Crystal record: Fe6Co4NiPd (I4/mmm)

Fe6Co4NiPd was derived from Fe3Co2Ni (P4/mmm; itself made from CoFe by substitution) by replacing 50% of the Ni by Pd in an ordered pattern.

How was it computed?
Structure relaxed by PBE in the program VASP. Also run on that structure: LAK (VASP). Relaxed separately: the machine-learned potential PET-OMat-S.

Computing times, on virtual CPUs of a shared server
Method | k-points | One run
PBE (VASP) | 8×8×8 | 4.1 min on 12 CPUs
LAK (VASP) | 8×8×8 | 18 min on 16 CPUs
PET-OMat-S | n/a | under 1 s on 1 CPU
One run is the wall time to compute the 12-atom cell from scratch, at fixed geometry with those k-points, plus any analysis of its bands, orbitals and charges, which differs between methods.

The density of states is a broadened average over interpolated bands, and can be 20% or more from the value at the Fermi level itself. The spins were started parallel, and another order may lie lower.

Where are the atoms?
The crystal is tetragonal, I4/mmm (No. 139), with a = 3.857 Å, c = 19.193 Å. Its sites are Fe 4d (0, 1/2, 1/4), 8g (0, 1/2, 0.0924); Co 4e (0, 0, 0.3267), 4e (0, 0, 0.1730); Pd 2b (0, 0, 1/2); Ni 2a (0, 0, 0).

What does the calculation predict?
Property | Method and value
Formation energy (eV/atom) | PBE gives −0.015, PET-OMat-S gives −0.010
Spin moment per atom (μB) | PBE gives 2.02, LAK gives 2.18
Volume per atom (Å³) | PBE gives 11.90, PET-OMat-S gives 11.88
Bulk modulus (GPa) | PET-OMat-S gives 171
Density of states within 0.4 eV of E_F (states/eV per atom) | PBE gives 0.85, LAK gives 0.47

It has no band gap in PBE, and the states at the Fermi level are mainly Fe d and Co d. The force field EAM has no result, as it relaxes the crystal to another structure.

What is known of its stability?
At 0 K, PET-OMat-S finds a vibration that is very soft or unstable. Its PBE energy of mixing from Fe3Co2Ni and Fe3Co2Pd in the P4/mmm structure is +9 meV/atom.